Computed properties of InSbSeTe2 (R-3m)

The starting structure is that of Sb2Te3 (R-3m), with 1/2 of the Sb replaced by In and 1/3 of the Te replaced by Se in one ordered arrangement.

Method
We optimised the atoms and lattice with plane-wave r2SCAN+D3(BJ) in VASP, keeping the symmetry. We then ran the hybrid HSE06+D3(BJ) (VASP) and SOGGA11 (VASP) on the result. For comparison we relaxed it with rev-vdW-DF2 (Quantum ESPRESSO).

Computing times, on virtual CPUs of a shared Intel Xeon server
Method | k-points | One run
r2SCAN+D3(BJ) (VASP) | 8×8×8 | not given
rev-vdW-DF2 (Quantum ESPRESSO) | 8×8×8 | 7.9 min on 16 CPUs
SOGGA11 (VASP) | 8×8×8 | not given
HSE06+D3(BJ) (VASP) | 5×5×5 | not given
One run is the wall time to compute the 10-atom cell from scratch, at fixed geometry with those k-points, plus any analysis of its bands, orbitals and charges, which differs between methods.

Spin-orbit coupling is left out of the properties listed below, though the crystal holds Sb and Te. SOGGA11 is a GGA of the Minnesota family, which keeps the gradient expansion to second order and was otherwise fitted to molecules. SOGGA11 typically makes a semiconductor's gap 1.0 eV too narrow.

Structure
The crystal is trigonal (R-3m). Its primitive cell in extended XYZ format, in Å:
10
Lattice="2.0944 3.6276 0 -2.0944 3.6276 0 0 -2.4184 19.9594" pbc="T T T"
Se 0 0 14.899
Se 0 4.837 5.06
In 0 2.418 13.138
In 0 2.418 6.821
Sb 0 0 3.28
Sb 0 4.837 16.68
Te 0 2.418 18.407
Te 0 2.418 1.552
Te 0 0 8.32
Te 0 4.837 11.639

In has 3 Se at 2.99 and 3 Te at 2.85 Å; Sb has 3 Se at 3.00 and 3 Te at 2.97 Å.

Properties
Property | Method and value
Band gap (eV) | r2SCAN+D3(BJ) gives 0.45, HSE06+D3(BJ) gives 0.65, rev-vdW-DF2 gives 0.13, SOGGA11 gives 0.34
Formation energy (eV/atom) | r2SCAN+D3(BJ) gives −0.327, rev-vdW-DF2 gives −0.242
Volume per atom (Å³) | r2SCAN+D3(BJ) gives 30.33, rev-vdW-DF2 gives 30.32
Harmonic-mean hole mass (m_e) | r2SCAN+D3(BJ) gives 0.43

In r2SCAN+D3(BJ) the gap is nearly direct; the valence edge is mainly Te p and Se p.

Stability
In r2SCAN+D3(BJ) another ordering, of space group R3m, lies 5 meV/atom lower.